Na2SiGeH6 (Pm)

Na2SiGeH6 was derived from RbSiH3 (P21/m) by replacing 50% of the Si by Ge in an ordered pattern, then replacing Rb by Na.

We optimised the atoms and lattice with plane-wave r2SCAN in our DFT code, keeping the symmetry. We then ran the hybrid HSE06 (VASP) on the result. For comparison we relaxed it with PBEsol (our DFT code).

Computing times, on virtual CPUs of a shared AMD EPYC server
Method | k-points | One run
r2SCAN (our DFT code) | 6×5×4 | 29 s on 1 CPU
PBEsol (our DFT code) | 6×5×4 | 23 s on 1 CPU
mBJ (VASP) | 6×5×4 | not given
HSE06 (VASP) | 3×3×2 | not given
r2SCANh+SOC (our DFT code) | 3×3×2 | 2.6 min on 1 CPU
HSE06+BSE (VASP) | 8×7×6 | not given
One run is the wall time to compute the 10-atom cell from scratch, at fixed geometry with those k-points, plus any analysis of its bands, orbitals and charges, which differs between methods. The time of a method with +BSE in its name includes its semilocal bands and screening, but not the run whose gap it borrows.

The cell's proportions changed by 24% as it relaxed.

Property | Method and value
Band gap (eV) | r2SCAN gives 2.57, HSE06 gives 3.10, PBEsol gives 2.09
Formation energy (eV/atom) | r2SCAN gives −0.089, PBEsol gives −0.067
Volume per atom (Å³) | r2SCAN gives 13.51, PBEsol gives 12.78
Mean static permittivity | r2SCAN gives 9.0, PBEsol gives 9.9
Bulk modulus (GPa) | PBEsol gives 16

In r2SCAN the gap is indirect; the conduction edge is mainly Si p, Ge p and H s. Local-orbital PBEsol in the program CP2K has no result, as it failed a test of convergence. SCAN+rVV10 in the program VASP has no result, as its relaxation didn't settle in 14 steps. Excitons were added by the Bethe-Salpeter equation (HSE06+BSE, in VASP), on r2SCAN bands moved rigidly to the gap of HSE06. The equation's k-mesh and limited bands can put its refractive index 5% off, or 10% near the absorption edge. HSE06's gap is often 1 to 3 eV too narrow in a wide-gap crystal, and about 1 eV in a thin film, which puts the excitons too low by as much, and an index up to 15% too high. In HSE06+BSE, the mean refractive index at 589 nm is 2.44.

At 0 K, r2SCAN finds no imaginary vibration at the zone centre.

Monoclinic, Pm (No. 6), with a = 4.451 Å, b = 4.954 Å, c = 6.166 Å, β = 96.6°
H 1b (0.669, 1/2, 0.749), 1a (0.340, 0, 0.242), 2c (0.229, 0.267, 0.658), 2c (0.767, 0.226, 0.340)
Ge 1b (0.343, 1/2, 0.831)
Si 1a (0.661, 0, 0.176)
Na 1b (0.210, 1/2, 0.301), 1a (0.785, 0, 0.704)